Relaxed structures: GeAs2S2Te2

In GeAs2S2Te2, every As atom was replaced by Sc, In or Bi. Each began in the structure of GeAs2S2Te2, and the atoms and the lattice relaxed within its symmetry.

GeIn2S2Te2 (R3m), held on the lattice of GeAs2S2Te2, relaxed in rev-vdW-DF2 (VASP):
{"group": "R3m", "cell": {"a": 3.882, "c": 38.246}, "sites": [["Ge", "3a", 0, 0, 0.9894], ["In", "3a", 0, 0, 0.147], ["In", "3a", 0, 0, 0.8702], ["S", "3a", 0, 0, 0.2902], ["S", "3a", 0, 0, 0.5692], ["Te", "3a", 0, 0, 0.4312], ["Te", "3a", 0, 0, 0.7027]]}
